Zr2I5F (Amm2)

This crystal was modelled from Zr2I5Cl (Amm2) by replacing Cl by F.

The geometry is from r2SCAN+D3(BJ) (our DFT code, 500 eV cutoff) under symmetry constraints. Values from the hybrid HSE06+D3(BJ) (our DFT code), rVV10 (our DFT code) and vdW-DF3-opt2 (Quantum ESPRESSO) follow a separate relaxation.

Computing times, on virtual CPUs of a shared AMD EPYC server
Method | k-points | One run
r2SCAN+D3(BJ) (our DFT code) | 5×6×6 | 2.8 min on 1 CPU
rVV10 (our DFT code) | 5×6×6 | 98 s on 1 CPU
vdW-DF3-opt2 (Quantum ESPRESSO) | 5×6×6 | not given
HSE06+D3(BJ) (our DFT code) | 3×3×3 | 82 s on 2 CPUs
One run is the wall time to compute the 8-atom cell from scratch, at fixed geometry with those k-points, plus any analysis of its bands, orbitals and charges, which differs between methods. Semilocal runs correct the energies, forces and stresses of HSE06+D3(BJ) (our DFT code) for a coarse k-mesh, and a single run's time leaves them out.

Spin-orbit coupling is left out of the properties listed below, though the crystal holds I. The formation energy's elemental references include the I2 molecule. HSE06+D3(BJ) (our DFT code): In tests on layered crystals, this functional made a layer's own lattice about 1% too small, and put the layers about 3% too close. vdW-DF3-opt2 is a nonlocal van der Waals functional of the third generation, whose exchange and kernel were fitted together to molecular dimers. vdW-DF3-opt2 typically makes a semiconductor's gap 1.2 eV too narrow. The HSE06+D3(BJ) k-mesh is coarse, which can put its gap about 0.05 eV off. The density of states is a broadened average over interpolated bands, and can be 20% or more from the value at the Fermi level itself.

The crystal is orthorhombic (Amm2). Its primitive cell in extended XYZ format, in Å:
8
Lattice="6.3242 0 0 0 6.4029 3.7192 0 -6.4029 3.7192" pbc="T T T"
F 3.162 0 1.553
Zr 4.663 0 0.025
Zr 1.662 0 0.025
I 0 0 5.097
I 0 1.963 1.439
I 0 -1.963 1.439
I 3.162 -4.183 2.661
I 3.162 4.183 2.661

Property | r2SCAN+D3(BJ) | HSE06+D3(BJ) | rVV10 | vdW-DF3-opt2
Band gap (eV) | 0.15 | 0.65 | 0.00 | 0.00
Formation energy (eV/atom) | −1.715 | −1.713 | −1.624 | −1.616
Volume per atom (Å³) | 37.65 | 34.68 | 36.93 | 36.72
Bulk modulus (GPa) | 11 | n/a | 15 | n/a
Density of states at E_F (states/eV per atom) | n/a | n/a | 0.24 | 0.22
Shear modulus (GPa) | 7 | n/a | 8 | n/a
Highest phonon at Γ (cm⁻¹) | n/a | n/a | 419 | n/a

At 0 K, rVV10 finds no imaginary vibration at the zone centre.